Orthorhombic La3LuRu4Sn2 from first principles

La3LuRu4Sn2 was derived from La2Ni2Sn (P4/mbm) by replacing 25% of the La by Lu in an ordered pattern, then replacing Ni by Ru.

Structure relaxed by PBEsol in the program VASP. Relaxed separately: the machine-learned potential PET-OMat-S.

Computing times, on virtual CPUs of a shared Intel Xeon server
Method | k-points | One run
PBEsol (VASP) | 4×4×8 | 2.2 min on 6 CPUs
PET-OMat-S | n/a | under 1 s on 1 CPU
One run is the wall time to compute the 10-atom cell from scratch, at fixed geometry with those k-points, plus any analysis of its bands, orbitals and charges, which differs between methods.

The cell's proportions changed by 24% as it relaxed. The density of states is a broadened average over interpolated bands, and can be 20% or more from the value at the Fermi level itself.

Formation energy (eV/atom): PBEsol gives −0.345, PET-OMat-S gives −0.344
Volume per atom (Å³): PBEsol gives 21.79, PET-OMat-S gives 22.93
Density of states at E_F (states/eV per atom): PBEsol gives 0.68

It has no band gap in PBEsol.

At 0 K, PET-OMat-S finds a vibration that is very soft or unstable.

The crystal is orthorhombic (Amm2). Its primitive cell in fractional coordinates:
a, b, c = 7.056, 7.056, 4.377 Å; α, β, γ = 90°, 90°, 90.39°
Ru 0.3559 0.8559 0.5
Ru 0.6031 0.1031 0.5
Ru 0.134 0.3886 0.5
Ru 0.8886 0.634 0.5
Sn 0.0011 0.0073 0.5
Sn 0.5073 0.5011 0.5
Lu 0.1811 0.6811 0
La 0.8233 0.3233 0
La 0.3206 0.1851 0
La 0.6851 0.8206 0